Tetragonal Ca3Ru2Au from first principles

Ca3Ru2Au was derived from Ca3Pt2Au (P4/mmm) by replacing Pt by Ru.

PBEsol: plane-wave DFT (our DFT code), gave the structure
HSE06: hybrid DFT (our DFT code), relaxed for itself
LDA+SOC: plane-wave DFT (VASP), at the PBEsol geometry

Computing times, on virtual CPUs of a shared AMD EPYC server
Method | k-points | One run
PBEsol (our DFT code) | 11×11×4 | 56 s on 1 CPU
LDA+SOC (VASP) | 11×11×4 | not given
rMS-RPBEl (VASP) | 11×11×4 | not given
r2SCAN (Quantum ESPRESSO) | 11×11×4 | not given
HSE06 (our DFT code) | 9×9×3 | 54 s on 8 CPUs
One run is the wall time to compute the 6-atom cell from scratch, at fixed geometry with those k-points, plus any analysis of its bands, orbitals and charges, which differs between methods.

HSE06 tends to make a metal's bands too wide and its moments too large, so a GGA is often nearer to measurement. The density of states is a broadened average over interpolated bands, and can be 20% or more from the value at the Fermi level itself. Bulk Ca3Ru2Au was computed with parallel spins. At its relaxed geometry under PBEsol, one antiparallel start ends within 15 meV per magnetic atom, so the true order is left open.

Property | Method and value
Formation energy (eV/atom) | PBEsol gives 0.157
Spin moment per atom (μB) | PBEsol gives 0.34, HSE06 gives 0.50, LDA+SOC gives 0.31
Volume per atom (Å³) | PBEsol gives 20.91
Bulk modulus (GPa) | PBEsol gives 47
Density of states at E_F (states/eV per atom) | PBEsol gives 0.79, HSE06 gives 0.33, LDA+SOC gives 0.93

It has no band gap in PBEsol. It has none in HSE06 either. With 15×15×5 k-points in place of 11×11×4, PBEsol gives a spin moment per atom of 0.30 μB.

At 0 K, PBEsol finds no imaginary vibration at the zone centre, though the machine-learned potential MACE-MPA-0 finds it unstable, with imaginary vibration in a supercell of 24 atoms (down to 69i cm⁻¹). In PBEsol it is unstable against its elements.

data_Ca3Ru2Au
_symmetry_space_group_name_H-M 'P4/mmm'
_symmetry_Int_Tables_number 123
_cell_length_a 3.59
_cell_length_b 3.59
_cell_length_c 9.736
_cell_angle_alpha 90
_cell_angle_beta 90
_cell_angle_gamma 90
loop_
_atom_site_label
_atom_site_fract_x
_atom_site_fract_y
_atom_site_fract_z
Ca1 0 0 0
Ca2 0 0 0.319
Ru1 0.5 0.5 0.1333
Au1 0.5 0.5 0.5